Relaxed structures: In3Se2S

Sheets with different numbers of layers were taken from layered In3Se2S, stacked as in the bulk. Each sheet stands free in vacuum, and its atoms and in-plane lattice relaxed.

In3Se2S (Cm), relaxed in PBE+D3(BJ) (GPAW):
{"group": "Cm", "cell": {"a": 20.033, "b": 3.975, "c": 9.387, "beta": 115.89}, "sites": [["In", "2a", 0.073, 0, 0.8084], ["In", "2a", 0.1662, 0.5, 0.3353], ["In", "2a", 0.2414, 0.5, 0.1466], ["In", "2a", 0.3354, 0, 0.6697], ["In", "2a", 0.4104, 0, 0.4807], ["In", "2a", 0.4978, 0.5, 0.998], ["S", "2a", 0.051, 0.5, 0.6233], ["S", "2a", 0.4131, 0, 0.9676], ["Se", "2a", 0.0744, 0, 0.3102], ["Se", "2a", 0.2198, 0, 0.9449], ["Se", "2a", 0.2442, 0.5, 0.6475], ["Se", "2a", 0.3886, 0.5, 0.2794]]}

A sheet of In3Se2S (Cm), 1 layer, relaxed in PBE+D3(BJ) (GPAW):
12
Lattice="10.4687 -0.0015 0 -0.7507 3.8943 0 0 0 18.4192" pbc="T T F"
Se 3.03 2.604 6.499
Se 9.711 3.892 6.492
S 6.744 1.3 6.659
In 2.256 0.435 7.814
In 8.959 1.727 7.818
In 5.286 3.038 7.816
In 2.256 0.435 10.605
In 8.959 1.727 10.602
In 5.286 3.038 10.603
S 6.744 1.3 11.76
Se 3.03 2.604 11.92
Se 9.711 3.892 11.928

A sheet of In3Se2S (Cm), 2 layers, relaxed in PBE+D3(BJ) (GPAW):
24
Lattice="10.4785 -0.002 0 -0.7516 3.899 0 0 0 26.6542" pbc="T T F"
Se 3.039 2.608 6.492
Se 9.72 3.896 6.484
S 6.746 1.3 6.66
In 2.26 0.436 7.8
In 8.966 1.728 7.805
In 5.29 3.042 7.818
In 2.263 0.436 10.588
In 8.967 1.729 10.587
In 5.29 3.042 10.608
S 6.756 1.302 11.754
Se 10.477 -0.002 11.898
Se 3.025 2.605 11.905
Se 5.262 3.036 14.744
Se 9.03 1.741 14.769
S 2.279 0.439 14.896
In 4.498 0.867 16.048
In 0.821 2.18 16.051
In 7.513 3.47 16.08
In 4.497 0.867 18.834
In 0.822 2.18 18.84
In 7.515 3.471 18.865
S 2.282 0.44 19.992
Se 9.05 1.745 20.169
Se 5.242 3.032 20.166
